Relaxed structures: Ba2HoSbO6

In Ba2HoSbO6, every Ho atom was replaced by La or Gd. Each began in the structure of Ba2HoSbO6, and the atoms and the lattice relaxed within its symmetry.

Ba2HoSbO6 (Fm-3m), spin-polarized, not the ground state, relaxed in OFR2 (VASP):
{"group": "Fm-3m", "cell": {"a": 8.407}, "sites": [["Ba", "8c", 0.25, 0.25, 0.25], ["Ho", "4a", 0, 0, 0], ["O", "24e", 0, 0, 0.2622], ["Sb", "4b", 0, 0, 0.5]]}

Ba2LaSbO6 (Fm-3m), unstable to distortion according to a learned potential, relaxed in OFR2 (VASP):
{"group": "Fm-3m", "cell": {"a": 8.629}, "sites": [["Ba", "8c", 0.25, 0.25, 0.25], ["La", "4a", 0, 0, 0], ["O", "24e", 0, 0, 0.2686], ["Sb", "4b", 0, 0, 0.5]]}

Ba2GdSbO6 (Fm-3m), spin-polarized, relaxed in OFR2 (VASP):
{"group": "Fm-3m", "cell": {"a": 8.464}, "sites": [["Ba", "8c", 0.25, 0.25, 0.25], ["Gd", "4a", 0, 0, 0], ["O", "24e", 0, 0, 0.2641], ["Sb", "4b", 0, 0, 0.5]]}

Ba2GdSbO6 (Fm-3m), spin-polarized, relaxed in HSE06 (our DFT code):
{"group": "Fm-3m", "cell": {"a": 8.481}, "sites": [["Ba", "8c", 0.25, 0.25, 0.25], ["Gd", "4a", 0, 0, 0], ["O", "24e", 0, 0, 0.2661], ["Sb", "4b", 0, 0, 0.5]]}

Ba2LaSbO6 (Fm-3m), held on the lattice of Ba2HoSbO6, relaxed in PBEsol (our DFT code):
{"group": "Fm-3m", "cell": {"a": 8.393}, "sites": [["Ba", "8c", 0.25, 0.25, 0.25], ["La", "4a", 0, 0, 0], ["O", "24e", 0, 0, 0.2679], ["Sb", "4b", 0, 0, 0.5]]}

Ba2LaSbO6 (Fm-3m), held on the lattice of Ba2HoSbO6, relaxed in r2SCAN (VASP):
{"group": "Fm-3m", "cell": {"a": 8.435}, "sites": [["Ba", "8c", 0.25, 0.25, 0.25], ["La", "4a", 0, 0, 0], ["O", "24e", 0, 0, 0.269], ["Sb", "4b", 0, 0, 0.5]]}

Ba2LaSbO6 (Fm-3m), held on the lattice of Ba2HoSbO6, relaxed in OFR2 (VASP):
{"group": "Fm-3m", "cell": {"a": 8.406}, "sites": [["Ba", "8c", 0.25, 0.25, 0.25], ["La", "4a", 0, 0, 0], ["O", "24e", 0, 0, 0.2676], ["Sb", "4b", 0, 0, 0.5]]}

Ba2LaSbO6 (Fm-3m), held on the lattice of Ba2HoSbO6, relaxed in HSE06 (our DFT code):
{"group": "Fm-3m", "cell": {"a": 8.423}, "sites": [["Ba", "8c", 0.25, 0.25, 0.25], ["La", "4a", 0, 0, 0], ["O", "24e", 0, 0, 0.2694], ["Sb", "4b", 0, 0, 0.5]]}
